Tetragonal Ti4Nb4Ir from first principles

The starting structure is a calculated one from the Alexandria database (agm006050574).

How was it computed?
Structure relaxed by r2SCAN in our DFT code. Also run on that structure: the hybrid HSE06 (our DFT code). Relaxed separately: PBEsol (our DFT code) and the machine-learned potential SevenNet-l3i5.

Computing times, on virtual CPUs of a shared AMD EPYC server
Method | k-points | One run
r2SCAN (our DFT code) | 11×11×11 | 2 min on 1 CPU
r2SCAN (VASP) | 11×11×11 | not given
PBEsol (our DFT code) | 11×11×11 | 91 s on 1 CPU
r2SCAN+SOC (our DFT code) | 11×11×11 | 3.3 min on 4 CPUs
HSE06 (our DFT code) | 10×10×10 | 3.2 min on 16 CPUs
HSEsol (our DFT code) | 10×10×10 | 94 s on 16 CPUs
SevenNet-l3i5 | n/a | under 1 s on 1 CPU
PBEsol+DMFT (w2dynamics) | 12×12×12 | not given
One run is the wall time to compute the 9-atom cell from scratch, at fixed geometry with those k-points, plus any analysis of its bands, orbitals and charges, which differs between methods. DMFT's k-points and times are for primitive cells, which can have fewer atoms, and one run covers its bands and all the iterations of its loop.

HSE06 tends to make a metal's bands too wide and its moments too large, so a GGA is often nearer to measurement. The density of states is a broadened average over interpolated bands, and can be 20% or more from the value at the Fermi level itself.

Where are the atoms?
Tetragonal, I4/mmm (No. 139), with a = 9.761 Å, c = 3.184 Å
Ti 8h (0.341, 0.341, 0)
Nb 8i (0, 0.334, 0)
Ir 2a (0, 0, 0)

What is known of its stability?
At 0 K, PBEsol finds it unstable against strain.

What does the calculation predict?
Property | Method and value
Formation energy (eV/atom) | r2SCAN gives −0.241, PBEsol gives −0.228, SevenNet-l3i5 gives −0.216
Volume per atom (Å³) | r2SCAN gives 16.86, PBEsol gives 16.38, SevenNet-l3i5 gives 17.03
Bulk modulus (GPa) | SevenNet-l3i5 gives 167
Density of states at E_F (states/eV per atom) | r2SCAN gives 1.37, HSE06 gives 1.06, PBEsol gives 1.44
Highest phonon at Γ (cm⁻¹) | PBEsol gives 268, SevenNet-l3i5 gives 212

It has no band gap in r2SCAN, and the states at the Fermi level are mainly Ti d and Nb d. It has none in HSE06 or HSEsol either. Dynamical mean-field theory (PBEsol+DMFT in w2dynamics; U = 3 eV and J = 0.48 eV on Nb d; U = 3.7 eV and J = 0.57 eV on Ti d) describes the paramagnet at 600 K. Such results depend on U and J. The paramagnet is a Fermi liquid. It has a mass enhancement of 1.2 and no large unscreened d moment.